Relaxed structures: MnFe2Co

Superlattices of MnFe2Co and NiFe2Co were built with (0001) interfaces. Each has n planes of Mn and then n of Ni, and n was varied. Each stands free: its atoms and lattice relaxed, so the two kinds of layer share one in-plane lattice. The two pure crystals are given unstrained, in the same structure.

NiFe2Co (P-6m2), spin-polarized, relaxed in PBE (GPAW):
{"group": "P-6m2", "cell": {"a": 2.51, "c": 8.348}, "sites": [["Co", "1f", "2/3", "1/3", 0.5], ["Fe", "2h", "1/3", "2/3", 0.2481], ["Ni", "1e", "2/3", "1/3", 0]]}
